Relaxed structures from a DFT study of Mo on Li's site in LiNbO3 (R3c)

They can include metastable forms and reference structures, such as a clean host or a free molecule. Learned potentials proposed many of the starting structures, and made any amorphous part.

A periodic cell (Li37MoNb38O114, charge +3, atomic moments summing to 1.9 μB), relaxed in r2SCAN:
190
Lattice="7.7065 10.3818 4.6279 12.8441 -1.4831 -4.6279 -5.1376 11.8649 -4.6279" pbc="T T T"
Mo 7.665 10.429 -9.18
O 8.354 9.003 -7.816
O 6.134 10.518 -7.767
O 8.578 11.605 -7.817
Li 5.124 8.901 -6.97
Li 10.268 8.886 -6.975
Li 7.715 13.347 -6.963
Nb 10.304 5.935 -6.23
Nb 2.558 10.355 -6.229
Nb 7.696 10.368 -6.175
Nb 10.26 14.842 -6.233
O 12.157 3.018 -5.374
O 9.283 4.575 -5.367
O 6.812 5.746 -5.376
O 11.963 5.753 -5.356
O 4.454 7.471 -5.379
O 9.585 7.484 -5.398
O 1.572 9.011 -5.355
O 6.721 8.989 -5.385
O 11.851 9.018 -5.378
O -0.893 10.21 -5.37
O 4.258 10.199 -5.396
O 9.386 10.214 -5.396
O 1.898 11.92 -5.366
O 7.005 11.915 -5.389
O 12.171 11.919 -5.378
O 9.273 13.449 -5.401
O 4.141 13.474 -5.374
O 6.818 14.646 -5.379
O 11.947 14.641 -5.372
O 9.595 16.374 -5.357
O 11.869 17.919 -5.371
Li 10.281 2.993 -4.648
Li 2.565 7.412 -4.626
Li 7.712 7.399 -4.622
Li 12.851 7.415 -4.625
Li 0.042 11.839 -4.647
Li 5.126 11.866 -4.629
Li 10.284 11.868 -4.633
Li 7.706 16.314 -4.627
Li 12.819 16.296 -4.647
Nb 10.147 0.098 -3.973
Nb -2.405 13.377 -4.014
Nb 15.393 17.653 -3.986
Nb 12.858 4.445 -3.916
Nb 7.735 4.452 -3.942
Nb -0.007 8.888 -3.918
Nb 5.12 8.894 -3.924
Nb 10.286 8.881 -3.928
Nb 2.567 13.327 -3.935
Nb 7.715 13.359 -3.927
Nb 12.832 13.359 -3.94
Nb 10.27 17.807 -3.918
O 5.819 1.542 -3.062
O 10.974 1.532 -3.075
O 3.553 3.084 -3.06
O 8.703 3.077 -3.068
O 13.854 3.068 -3.065
O 6.026 4.268 -3.061
O 11.172 4.26 -3.06
O 3.256 5.987 -3.059
O 8.393 5.984 -3.06
O 6.129 7.538 -3.064
O 11.277 7.527 -3.058
O -1.698 8.709 -3.063
O 3.452 8.714 -3.055
O 8.601 8.714 -3.072
O 13.74 8.716 -3.061
O 0.678 10.439 -3.058
O 5.819 10.436 -3.071
O 10.956 10.434 -3.071
O 16.105 10.431 -3.062
O -1.585 11.97 -3.072
O 3.56 11.984 -3.058
O 8.703 11.984 -3.073
O 13.847 11.981 -3.06
O 0.886 13.167 -3.07
O 6.035 13.164 -3.067
O 11.171 13.169 -3.063
O 16.31 13.163 -3.059
O -1.866 14.869 -3.051
O 3.252 14.894 -3.052
O 8.394 14.894 -3.058
O 13.534 14.892 -3.07
O 0.996 16.439 -3.057
O 6.136 16.435 -3.057
O 11.278 16.441 -3.062
O 3.467 17.621 -3.062
O 13.741 17.629 -3.069
O 10.962 19.362 -3.068
O 8.566 -0.14 -3.047
O 13.534 5.982 -3.05
O 0.991 7.538 -3.049
O 16.389 16.411 -3.042
O 8.604 17.622 -3.05
Li 7.684 1.504 -2.289
Li 5.146 5.949 -2.315
Li 10.28 5.931 -2.323
Li 15.394 5.911 -2.32
Li -0.001 5.973 -2.324
Li 2.571 10.376 -2.327
Li 7.709 10.379 -2.329
Li 12.833 10.375 -2.322
Li 0.024 14.836 -2.297
Li 5.152 14.821 -2.319
Li 10.275 14.832 -2.336
Li 15.41 14.802 -2.296
Li 7.724 19.27 -2.321
Nb 5.177 3.016 -1.663
Nb 0.089 3.095 -1.728
Nb 17.879 7.414 -1.705
Nb 15.369 11.864 -1.654
Nb 2.595 16.275 -1.652
Nb 5.181 20.691 -1.681
Nb 10.283 2.963 -1.619
Nb 2.567 7.411 -1.606
Nb 7.708 7.422 -1.62
Nb 12.85 7.41 -1.609
Nb -0.003 11.859 -1.622
Nb 5.146 11.862 -1.621
Nb 10.275 11.857 -1.625
Nb 7.708 16.315 -1.609
Nb 12.855 16.328 -1.631
O 1.831 0.047 -0.796
O 4.147 1.578 -0.773
O 14.535 7.225 -0.75
O 7.026 8.96 -0.755
O 17.32 8.963 -0.754
O 9.283 10.498 -0.755
O 6.82 11.684 -0.757
O 11.956 11.673 -0.752
O 17.116 11.684 -0.771
O 1.877 17.888 -0.77
O 4.142 19.4 -0.753
O 1.677 2.793 -0.745
O 6.807 2.79 -0.745
O 4.451 4.497 -0.738
O 9.591 4.505 -0.742
O 1.566 6.043 -0.749
O 11.854 6.048 -0.743
O 6.705 6.058 -0.746
O 4.242 7.234 -0.731
O 9.384 7.231 -0.746
O 1.886 8.955 -0.74
O 12.171 8.952 -0.74
O 4.145 10.503 -0.745
O 14.436 10.496 -0.743
O 1.684 11.69 -0.741
O 4.468 13.41 -0.745
O 9.6 13.405 -0.749
O 14.739 13.396 -0.748
O 11.861 14.942 -0.747
O 1.583 14.965 -0.746
O 6.716 14.955 -0.734
O 4.242 16.146 -0.735
O 9.39 16.137 -0.747
O 7.029 17.865 -0.745
O 1.703 20.697 -0.741
Li 7.711 13.338 -0.055
Li 2.57 4.476 0.007
Li 7.7 4.457 -0.012
Li 5.149 8.905 -0.043
Li 10.275 8.899 -0.035
Li 15.395 8.875 -0.005
Li 12.855 13.325 -0.023
Li 2.584 13.36 -0.017
Li 5.168 17.788 -0.003
Nb 10.343 14.84 0.646
Nb 5.142 5.934 0.7
Nb 10.271 5.904 0.674
Nb 2.544 10.413 0.664
Nb 7.712 10.383 0.681
Nb 12.847 10.377 0.695
Nb 5.144 14.825 0.701
O 3.465 5.739 1.577
O 5.831 7.477 1.588
O 10.968 7.469 1.566
O 3.553 9.013 1.576
O 8.698 9.018 1.56
O 13.844 9.02 1.579
O 6.034 10.204 1.558
O 11.171 10.195 1.569
O 8.395 11.927 1.555
O 6.137 13.463 1.587
O 8.602 14.677 1.551
O 5.816 16.375 1.58
Li 7.726 7.418 2.243
Li 10.275 11.845 2.236
Li 5.14 11.861 2.242
O 6.802 11.927 3.854

A periodic cell (Li37MoNb38O114, charge +1, atomic moments summing to 1.9 μB), relaxed in r2SCAN:
190
Lattice="7.7065 10.3818 4.6279 12.8441 -1.4831 -4.6279 -5.1376 11.8649 -4.6279" pbc="T T T"
Mo 7.707 10.384 -8.944
O 8.477 8.88 -7.681
O 6.022 10.464 -7.669
O 8.628 11.797 -7.673
Li 5.105 8.869 -6.908
Li 10.316 8.883 -6.908
Li 7.705 13.387 -6.906
Nb 10.29 5.927 -6.226
Nb 2.564 10.376 -6.227
Nb 7.707 10.378 -6.249
Nb 10.276 14.842 -6.225
O 12.16 3.017 -5.353
O 9.281 4.564 -5.355
O 6.811 5.748 -5.359
O 11.959 5.748 -5.354
O 4.447 7.469 -5.369
O 9.597 7.459 -5.358
O 1.569 9.021 -5.354
O 6.698 8.999 -5.361
O 11.865 9.013 -5.368
O -0.896 10.209 -5.352
O 4.235 10.209 -5.358
O 9.411 10.189 -5.365
O 1.884 11.93 -5.356
O 7.025 11.947 -5.363
O 12.17 11.922 -5.36
O 4.144 13.474 -5.359
O 9.296 13.475 -5.359
O 6.817 14.662 -5.369
O 11.961 14.653 -5.355
O 9.595 16.378 -5.354
O 11.859 17.917 -5.355
Li 10.279 2.985 -4.624
Li 2.573 7.421 -4.615
Li 7.704 7.421 -4.623
Li 12.842 7.415 -4.612
Li 0.02 11.853 -4.625
Li 5.15 11.867 -4.626
Li 10.274 11.854 -4.627
Li 7.709 16.31 -4.613
Li 12.828 16.305 -4.624
Nb 10.195 0.057 -3.95
Nb 15.404 17.69 -3.952
Nb 7.722 4.456 -3.924
Nb 12.861 4.451 -3.915
Nb -0.001 8.884 -3.916
Nb 5.163 8.897 -3.926
Nb 10.264 8.918 -3.927
Nb 2.57 13.331 -3.923
Nb 7.698 13.327 -3.927
Nb -2.47 13.389 -3.95
Nb 12.831 13.354 -3.923
Nb 10.265 17.807 -3.916
O 8.556 -0.142 -3.051
O 8.702 3.085 -3.052
O 13.862 3.082 -3.052
O 11.281 7.548 -3.051
O -1.688 8.702 -3.051
O 3.468 8.705 -3.05
O 0.893 13.17 -3.051
O 13.53 14.889 -3.051
O 5.819 1.542 -3.043
O 10.96 1.531 -3.045
O 3.561 3.086 -3.048
O 6.029 4.269 -3.043
O 11.176 4.265 -3.048
O 3.259 5.981 -3.04
O 8.392 5.988 -3.044
O 13.532 5.991 -3.042
O 0.996 7.533 -3.044
O 6.132 7.527 -3.037
O 8.598 8.718 -3.041
O 13.742 8.729 -3.041
O 0.679 10.436 -3.047
O 5.823 10.441 -3.041
O 10.967 10.443 -3.04
O 16.101 10.438 -3.045
O -1.577 11.988 -3.046
O 3.562 11.984 -3.044
O 8.704 11.982 -3.044
O 13.84 11.982 -3.045
O 6.026 13.172 -3.04
O 11.168 13.172 -3.044
O 16.304 13.166 -3.045
O -1.828 14.903 -3.046
O 3.256 14.892 -3.043
O 8.377 14.89 -3.05
O 0.998 16.434 -3.043
O 6.124 16.434 -3.042
O 11.27 16.443 -3.048
O 16.394 16.38 -3.046
O 3.463 17.621 -3.048
O 8.597 17.619 -3.043
O 13.745 17.618 -3.047
O 10.952 19.356 -3.048
Li 7.693 1.5 -2.292
Li 0.009 5.949 -2.306
Li 5.145 5.94 -2.299
Li 10.284 5.944 -2.32
Li 15.397 5.93 -2.306
Li 2.578 10.369 -2.32
Li 7.709 10.381 -2.306
Li 12.836 10.382 -2.3
Li 0.029 14.836 -2.286
Li 5.146 14.821 -2.3
Li 10.263 14.831 -2.32
Li 15.406 14.804 -2.286
Li 7.721 19.266 -2.303
Nb 0.039 3.015 -1.641
Nb 5.158 2.996 -1.623
Nb 10.281 2.969 -1.607
Nb 2.585 7.425 -1.607
Nb 7.706 7.417 -1.6
Nb 12.83 7.422 -1.608
Nb 17.924 7.419 -1.64
Nb 0.005 11.859 -1.607
Nb 5.144 11.864 -1.6
Nb 10.275 11.861 -1.6
Nb 15.381 11.864 -1.622
Nb 2.59 16.282 -1.624
Nb 7.71 16.296 -1.607
Nb 12.843 16.313 -1.608
Nb 5.164 20.708 -1.64
O 1.698 2.789 -0.752
O 17.288 8.972 -0.754
O 4.14 19.382 -0.754
O 1.828 0.018 -0.71
O 4.146 1.597 -0.746
O 6.812 2.795 -0.731
O 4.455 4.509 -0.726
O 9.587 4.51 -0.728
O 1.575 6.057 -0.738
O 6.715 6.052 -0.724
O 11.851 6.051 -0.73
O 4.253 7.238 -0.72
O 9.385 7.237 -0.73
O 14.519 7.233 -0.738
O 1.886 8.96 -0.73
O 7.023 8.958 -0.729
O 12.156 8.96 -0.72
O 4.148 10.502 -0.73
O 9.283 10.499 -0.73
O 14.417 10.501 -0.727
O 19.614 10.474 -0.716
O 1.687 11.691 -0.729
O 6.819 11.687 -0.729
O 11.953 11.686 -0.726
O 17.093 11.694 -0.742
O 4.456 13.407 -0.726
O 9.592 13.405 -0.731
O 14.725 13.402 -0.734
O 6.714 14.945 -0.72
O 11.852 14.943 -0.729
O 1.584 14.952 -0.733
O 4.25 16.136 -0.726
O 9.388 16.135 -0.731
O 1.882 17.859 -0.746
O 7.031 17.855 -0.738
O 1.675 20.652 -0.711
Li 2.573 4.478 0.009
Li 7.702 4.454 0.008
Li 5.145 8.906 -0.007
Li 10.267 8.899 -0.006
Li 15.39 8.89 0.011
Li 7.711 13.34 -0.007
Li 12.846 13.339 0.006
Li 2.577 13.353 0.009
Li 5.167 17.781 0.01
Nb 5.145 5.936 0.718
Nb 10.271 5.913 0.695
Nb 2.558 10.397 0.696
Nb 7.708 10.38 0.714
Nb 12.836 10.382 0.718
Nb 5.141 14.821 0.719
Nb 10.297 14.834 0.694
O 3.468 5.763 1.587
O 5.831 7.477 1.603
O 10.963 7.472 1.588
O 3.563 9.018 1.585
O 8.696 9.014 1.582
O 13.824 9.018 1.588
O 6.033 10.208 1.584
O 11.159 10.208 1.604
O 8.398 11.917 1.585
O 6.132 13.458 1.602
O 8.599 14.653 1.586
O 5.829 16.361 1.588
Li 7.72 7.409 2.286
Li 5.138 11.859 2.291
Li 10.278 11.875 2.286

A periodic cell (Li37MoNb38O114, charge -1), relaxed in r2SCAN:
190
Lattice="7.7065 10.3818 4.6279 12.8441 -1.4831 -4.6279 -5.1376 11.8649 -4.6279" pbc="T T T"
Mo 7.707 10.392 -8.9
O 8.603 9.017 -7.534
O 6.068 10.31 -7.534
O 8.451 11.854 -7.536
Li 5.066 8.826 -6.872
Li 10.383 8.89 -6.866
Li 7.669 13.464 -6.87
Nb 10.207 5.977 -6.281
Nb 2.634 10.434 -6.283
Nb 10.281 14.763 -6.283
Nb 7.706 10.393 -6.136
O 12.147 3.01 -5.365
O 9.273 4.582 -5.376
O 11.943 5.74 -5.398
O 6.825 5.76 -5.365
O 4.471 7.476 -5.367
O 1.563 9.046 -5.401
O 11.849 9.048 -5.368
O -0.903 10.237 -5.369
O 1.892 11.942 -5.377
O 12.159 11.942 -5.368
O 4.137 13.47 -5.368
O 6.8 14.655 -5.368
O 11.956 14.652 -5.378
O 9.616 16.386 -5.4
O 11.881 17.927 -5.366
O 9.619 7.501 -5.317
O 4.248 10.184 -5.318
O 6.964 11.923 -5.25
O 9.257 13.493 -5.318
O 6.754 8.986 -5.248
O 9.401 10.272 -5.246
Li 12.806 7.41 -4.654
Li 2.573 7.467 -4.654
Li 7.74 16.3 -4.652
Li 10.262 2.966 -4.631
Li 7.731 7.402 -4.596
Li -0.003 11.89 -4.632
Li 5.106 11.867 -4.596
Li 10.284 11.907 -4.595
Li 12.861 16.318 -4.632
Nb 10.444 -0.072 -3.995
Nb 12.816 4.495 -3.955
Nb 0.046 8.914 -3.955
Nb -2.725 13.251 -3.995
Nb 10.258 17.764 -3.955
Nb 15.4 17.994 -3.993
Nb 7.706 4.449 -3.929
Nb 5.162 8.895 -3.898
Nb 10.275 8.937 -3.897
Nb 7.683 13.344 -3.897
Nb 2.56 13.364 -3.931
Nb 12.854 13.361 -3.929
O 8.644 -0.263 -3.06
O 3.567 3.096 -3.059
O 8.702 3.076 -3.062
O 6.036 4.274 -3.052
O 11.15 4.269 -3.061
O 8.394 5.995 -3.05
O 13.513 6.021 -3.065
O 1.018 7.546 -3.064
O 0.684 10.47 -3.061
O 16.095 10.451 -3.059
O -1.629 12.01 -3.053
O 3.557 11.995 -3.052
O 13.84 12.001 -3.05
O 0.873 13.188 -3.063
O -1.989 14.907 -3.059
O 3.246 14.896 -3.053
O 13.545 14.91 -3.06
O 11.287 16.435 -3.059
O 16.466 16.53 -3.055
O 3.461 17.625 -3.06
O 8.586 17.607 -3.064
O 5.827 1.544 -3.034
O 10.971 1.496 -3.05
O 13.8 3.147 -3.043
O 3.27 5.99 -3.044
O 6.124 7.509 -3.011
O 11.282 7.558 -3.039
O -1.614 8.734 -3.043
O 3.463 8.712 -3.041
O 8.615 8.732 -3.009
O 13.737 8.751 -3.042
O 5.814 10.437 -3.013
O 10.996 10.462 -3.011
O 8.691 12.009 -3.011
O 6.003 13.205 -3.01
O 11.17 13.186 -3.049
O 16.31 13.184 -3.034
O 8.374 14.906 -3.04
O 0.987 16.445 -3.036
O 6.113 16.434 -3.044
O 13.778 17.669 -3.049
O 10.935 19.291 -3.042
Li 7.751 1.432 -2.373
Li -0.069 14.834 -2.36
Li 15.444 14.903 -2.357
Li 5.147 5.915 -2.295
Li 10.28 5.944 -2.335
Li 15.367 5.895 -2.312
Li -0.017 6.006 -2.311
Li 2.571 10.387 -2.338
Li 7.706 10.391 -2.29
Li 12.863 10.412 -2.292
Li 5.111 14.846 -2.294
Li 10.27 14.843 -2.335
Li 7.773 19.274 -2.31
Nb 0.048 3.05 -1.691
Nb 17.894 7.428 -1.691
Nb 5.179 20.694 -1.692
Nb 5.127 2.945 -1.594
Nb 10.272 2.947 -1.635
Nb 2.57 7.425 -1.611
Nb 7.704 7.407 -1.602
Nb 12.845 7.425 -1.61
Nb -0.022 11.893 -1.637
Nb 5.124 11.886 -1.603
Nb 10.294 11.88 -1.602
Nb 15.446 11.878 -1.593
Nb 2.55 16.348 -1.593
Nb 7.707 16.323 -1.609
Nb 12.872 16.333 -1.635
O 1.702 2.793 -0.789
O 17.289 8.99 -0.787
O 4.134 19.389 -0.787
O 4.129 1.614 -0.72
O 6.81 2.807 -0.724
O 4.462 4.516 -0.74
O 9.595 4.5 -0.739
O 6.73 6.041 -0.718
O 1.579 6.051 -0.746
O 11.864 6.054 -0.737
O 4.251 7.247 -0.738
O 9.394 7.231 -0.741
O 14.531 7.257 -0.747
O 1.873 8.962 -0.738
O 7.023 8.961 -0.748
O 12.159 8.97 -0.735
O 4.129 10.51 -0.74
O 9.288 10.514 -0.747
O 14.418 10.518 -0.737
O 1.661 11.702 -0.739
O 6.812 11.696 -0.749
O 11.963 11.721 -0.717
O 17.099 11.682 -0.717
O 4.431 13.412 -0.718
O 9.599 13.431 -0.739
O 14.725 13.405 -0.722
O 1.588 14.961 -0.724
O 6.713 14.956 -0.734
O 11.865 14.972 -0.736
O 4.244 16.14 -0.739
O 9.386 16.16 -0.736
O 1.897 17.878 -0.718
O 7.011 17.869 -0.746
Li 2.572 4.42 0.037
Li 7.702 4.441 0.019
Li 5.139 8.914 -0.039
Li 10.269 8.906 -0.039
Li 15.446 8.931 0.038
Li 2.558 13.37 0.018
Li 7.711 13.352 -0.039
Li 12.863 13.36 0.02
Li 5.104 17.821 0.039
Nb 5.125 5.931 0.698
Nb 10.266 5.898 0.674
Nb 2.536 10.42 0.674
Nb 7.707 10.391 0.691
Nb 12.859 10.385 0.699
Nb 5.136 14.856 0.699
Nb 10.318 14.853 0.675
O 8.697 9.008 1.529
O 6.016 10.229 1.533
O 8.41 11.939 1.532
O 3.461 5.772 1.569
O 5.822 7.488 1.56
O 10.981 7.467 1.553
O 3.538 9.02 1.555
O 13.83 9.025 1.571
O 11.164 10.214 1.563
O 6.135 13.474 1.564
O 8.604 14.688 1.556
O 5.828 16.377 1.573
Li 7.698 7.424 2.276
Li 5.142 11.883 2.274
Li 10.28 11.867 2.277
O 6.817 8.835 3.802
O 9.498 10.398 3.803
O 6.804 11.942 3.806

A periodic cell (Li37MoNb38O114, charge +5), relaxed in r2SCAN:
190
Lattice="7.7065 10.3818 4.6279 12.8441 -1.4831 -4.6279 -5.1376 11.8649 -4.6279" pbc="T T T"
Mo 7.707 10.381 -9.247
O 8.315 9.022 -7.842
O 6.226 10.534 -7.841
O 8.579 11.589 -7.842
Li 5.126 8.919 -6.984
Li 10.263 8.879 -6.983
Li 7.73 13.347 -6.984
Nb 10.303 5.931 -6.237
Nb 2.553 10.357 -6.237
Nb 7.706 10.381 -6.172
Nb 10.262 14.856 -6.237
O 12.16 2.983 -5.377
O 9.277 4.569 -5.374
O 6.813 5.744 -5.384
O 11.96 5.739 -5.373
O 4.456 7.479 -5.394
O 9.586 7.481 -5.41
O 1.559 9.02 -5.373
O 6.717 9 -5.405
O 11.846 9.018 -5.394
O -0.927 10.225 -5.378
O 4.255 10.205 -5.411
O 9.398 10.216 -5.406
O 1.888 11.929 -5.375
O 7.005 11.93 -5.406
O 12.171 11.927 -5.384
O 4.137 13.474 -5.384
O 9.279 13.459 -5.411
O 6.818 14.648 -5.395
O 11.956 14.648 -5.375
O 9.601 16.387 -5.372
O 11.887 17.938 -5.377
Li 10.29 2.997 -4.692
Li 0.02 11.836 -4.693
Li 12.809 16.31 -4.692
Li 2.558 7.433 -4.637
Li 7.71 7.406 -4.63
Li 12.834 7.398 -4.637
Li 5.127 11.866 -4.63
Li 10.281 11.873 -4.631
Li 7.726 16.314 -4.637
Nb 10.099 0.097 -4.01
Nb -2.397 13.452 -4.01
Nb 15.416 17.596 -4.011
Nb 7.74 4.445 -3.95
Nb 12.851 4.435 -3.934
Nb -0.017 8.899 -3.934
Nb 5.123 8.898 -3.937
Nb 10.282 8.886 -3.937
Nb 2.548 13.32 -3.95
Nb 7.713 13.361 -3.938
Nb 12.829 13.379 -3.95
Nb 10.283 17.81 -3.934
O 5.796 1.536 -3.072
O 10.978 1.511 -3.087
O 3.553 3.1 -3.079
O 8.697 3.065 -3.082
O 13.877 3.072 -3.083
O 11.166 4.245 -3.084
O 6.022 4.262 -3.067
O 3.265 6.004 -3.075
O 8.389 5.976 -3.063
O 13.512 5.978 -3.067
O 6.134 7.544 -3.079
O 11.269 7.529 -3.07
O 0.989 7.557 -3.066
O -1.71 8.694 -3.083
O 3.454 8.724 -3.07
O 8.601 8.712 -3.078
O 13.718 8.726 -3.074
O 5.812 10.442 -3.08
O 10.95 10.439 -3.08
O 16.09 10.426 -3.08
O 0.662 10.455 -3.085
O -1.611 11.984 -3.087
O 3.549 11.994 -3.063
O 8.705 11.992 -3.079
O 13.849 11.984 -3.067
O 0.875 13.183 -3.082
O 6.035 13.164 -3.079
O 11.181 13.177 -3.062
O 16.322 13.151 -3.071
O 3.248 14.901 -3.069
O 8.396 14.894 -3.071
O 13.547 14.898 -3.082
O 6.135 16.417 -3.074
O 11.291 16.447 -3.083
O 1.001 16.459 -3.071
O 3.477 17.621 -3.079
O 8.617 17.613 -3.066
O 13.752 17.651 -3.086
O 10.952 19.381 -3.084
O 8.56 -0.126 -3.046
O -1.821 14.898 -3.047
O 16.381 16.375 -3.046
Li 10.286 5.925 -2.383
Li 2.557 10.376 -2.382
Li 10.276 14.844 -2.382
Li 7.654 1.512 -2.286
Li 15.325 5.891 -2.346
Li 0.008 6.03 -2.346
Li 5.161 5.973 -2.327
Li 7.706 10.382 -2.348
Li 12.797 10.382 -2.327
Li 5.162 14.79 -2.327
Li 15.414 14.771 -2.286
Li 0.051 14.863 -2.286
Li 7.786 19.225 -2.346
Nb 0.133 3.159 -1.826
Nb 17.748 7.434 -1.826
Nb 5.237 20.551 -1.827
Nb 10.301 2.905 -1.665
Nb 5.163 3.032 -1.681
Nb -0.064 11.872 -1.665
Nb 15.343 11.853 -1.681
Nb 2.614 16.258 -1.682
Nb 12.883 16.366 -1.665
Nb 2.566 7.424 -1.623
Nb 7.71 7.418 -1.635
Nb 12.838 7.408 -1.623
Nb 5.139 11.86 -1.635
Nb 10.271 11.866 -1.635
Nb 7.716 16.312 -1.623
O 4.098 1.575 -0.805
O 1.668 2.764 -0.754
O 6.789 2.78 -0.761
O 9.576 4.478 -0.771
O 11.853 6.033 -0.763
O 1.561 6.055 -0.771
O 6.697 6.063 -0.759
O 9.383 7.224 -0.756
O 14.526 7.223 -0.771
O 1.868 8.965 -0.763
O 7.026 8.961 -0.767
O 17.323 8.961 -0.753
O 4.134 10.509 -0.755
O 9.278 10.503 -0.767
O 1.66 11.715 -0.772
O 6.816 11.682 -0.768
O 11.951 11.667 -0.759
O 17.138 11.66 -0.806
O 4.472 13.416 -0.759
O 9.603 13.413 -0.755
O 14.749 13.388 -0.761
O 1.582 14.978 -0.761
O 11.884 14.952 -0.771
O 9.399 16.148 -0.763
O 1.884 17.91 -0.806
O 7.032 17.868 -0.77
O 4.129 19.42 -0.754
O 4.446 4.502 -0.739
O 4.237 7.245 -0.741
O 12.158 8.945 -0.741
O 14.429 10.497 -0.739
O 6.725 14.955 -0.741
O 4.245 16.146 -0.739
Li 5.148 8.922 -0.153
Li 10.249 8.895 -0.155
Li 7.722 13.328 -0.154
Li 7.659 4.442 -0.055
Li 12.874 13.31 -0.054
Li 2.586 13.392 -0.054
Li 2.564 4.524 -0.016
Li 15.35 8.857 -0.016
Li 5.204 17.764 -0.016
Nb 10.243 5.793 0.582
Nb 2.463 10.479 0.582
Nb 10.411 14.873 0.582
Nb 5.14 5.948 0.691
Nb 7.706 10.382 0.657
Nb 12.828 10.377 0.691
Nb 5.149 14.82 0.691
O 11.005 7.411 1.542
O 3.484 9.011 1.543
O 8.698 9.011 1.543
O 6.024 10.21 1.544
O 8.398 11.926 1.543
O 8.63 14.725 1.543
O 3.466 5.758 1.569
O 5.833 7.497 1.596
O 13.832 9.023 1.568
O 11.142 10.202 1.597
O 6.144 13.447 1.597
O 5.821 16.367 1.568
Li 7.708 7.378 2.163
Li 5.104 11.882 2.164
Li 10.307 11.885 2.165
O 6.884 8.953 3.875
O 9.356 10.384 3.876
O 6.881 11.808 3.875
